Cubic SrCaCd2 from first principles

SrCaCd2 was modelled from SrCd (Pm-3m) by replacing 50% of the Sr by Ca in an ordered pattern.

How was it computed?
Structure relaxed by PBE in the program VASP. Relaxed separately: the machine-learned potential MACE-MPA-0.

Computing times, on virtual CPUs of a shared server
Method | k-points | One run
PBE (VASP) | 9×9×9 | 52 s on 1 CPU
r2SCAN (VASP) | 9×9×9 | 3.1 min on 1 CPU
MACE-MPA-0 | n/a | under 1 s on 1 CPU
One run is the wall time to compute the 4-atom cell from scratch, at fixed geometry with those k-points, plus any analysis of its bands, orbitals and charges, which differs between methods.

The plasma energy is the unscreened one, from the bands' slopes on the Fermi surface, which was sampled on a fine grid of its own, and not on the k-mesh. It is not the plasmon's energy, which is shifted by transitions between bands. Among metals that have been measured, Drude fits to optical data mostly come within 10% of such values for simple and noble metals. They are up to about 40% lower for transition metals and their compounds, and lower still for strongly correlated ones. The product ρλ of resistivity and mean free path follows from the Fermi surface alone, which was sampled on a fine grid of its own, and not on the k-mesh. It assumes one mean free path λ for all electrons, and gives neither ρ nor λ by itself. The smaller it is, the less resistivity a thin film's or wire's surfaces add. As a guide to real films it is rough: among metals that have been measured, fits to resistivity against thickness match it for some, and are larger for most, at times tenfold.

Where are the atoms?
data_SrCaCd2
_symmetry_space_group_name_H-M 'Fm-3m'
_symmetry_Int_Tables_number 225
_cell_length_a 7.923
_cell_length_b 7.923
_cell_length_c 7.923
_cell_angle_alpha 90
_cell_angle_beta 90
_cell_angle_gamma 90
loop_
_atom_site_label
_atom_site_fract_x
_atom_site_fract_y
_atom_site_fract_z
Ca1 0 0 0.5
Sr1 0 0 0
Cd1 0.25 0.25 0.25

What does the calculation predict?
Method | Formation energy (eV/atom) | Volume per atom (Å³) | Drude plasma energy (mean over directions), in eV | Resistivity times mean free path, ρλ (mean over directions), in 10⁻¹⁶ Ω m²
PBE | −0.341 | 31.08 | 5.04 | 13.2
MACE-MPA-0 | −0.339 | 31.37 | n/a | n/a

It has no band gap in PBE.

What is known of its stability?
At 0 K, PBE finds no imaginary vibration at the zone centre. Its PBE energy of mixing from SrCd and CaCd in the Pm-3m structure is +9 meV/atom.